Relaxed structures: Li2S

Superlattices of Li2S and Li2Se were built with (111) interfaces. Each has n planes of S and then n of Se, and n was varied. Each stands free: its atoms and lattice relaxed, so the two kinds of layer share one in-plane lattice. The two pure crystals are given unstrained, in the same structure.

Li4SeS (R-3m), 1 + 1 superlattice, relaxed in PBEsol (VASP):
{"group": "R-3m", "cell": {"a": 4.104, "c": 20.086}, "sites": [["Li", "6c", 0, 0, 0.128], ["Li", "6c", 0, 0, 0.3781], ["S", "3b", 0, 0, 0.5], ["Se", "3a", 0, 0, 0]]}

Li4SeS (R-3m), 1 + 1 superlattice, relaxed in PBE (Quantum ESPRESSO):
{"group": "R-3m", "cell": {"a": 4.143, "c": 20.278}, "sites": [["Li", "6c", 0, 0, 0.128], ["Li", "6c", 0, 0, 0.3782], ["S", "3b", 0, 0, 0.5], ["Se", "3a", 0, 0, 0]]}

Li4SeS (R-3m), 1 + 1 superlattice, relaxed in r2SCAN (VASP):
{"group": "R-3m", "cell": {"a": 4.134, "c": 20.232}, "sites": [["Li", "6c", 0, 0, 0.1278], ["Li", "6c", 0, 0, 0.378], ["S", "3b", 0, 0, 0.5], ["Se", "3a", 0, 0, 0]]}

Li4SeS (R-3m), 2 + 2 superlattice, relaxed in PBEsol (VASP):
{"group": "R-3m", "cell": {"a": 4.104, "c": 40.182}, "sites": [["Li", "6c", 0, 0, 0.0595], ["Li", "6c", 0, 0, 0.1878], ["Li", "6c", 0, 0, 0.3129], ["Li", "6c", 0, 0, 0.4344], ["S", "6c", 0, 0, 0.3735], ["Se", "6c", 0, 0, 0.1235]]}

Li4SeS (R-3m), 2 + 2 superlattice, relaxed in r2SCAN (VASP):
{"group": "R-3m", "cell": {"a": 4.134, "c": 40.468}, "sites": [["Li", "6c", 0, 0, 0.0596], ["Li", "6c", 0, 0, 0.1879], ["Li", "6c", 0, 0, 0.3129], ["Li", "6c", 0, 0, 0.4345], ["S", "6c", 0, 0, 0.3736], ["Se", "6c", 0, 0, 0.1235]]}

Li2Se (Fm-3m), relaxed in PBEsol (VASP):
{"group": "Fm-3m", "cell": {"a": 5.946}, "sites": [["Li", "8c", 0.25, 0.25, 0.25], ["Se", "4a", 0, 0, 0]]}
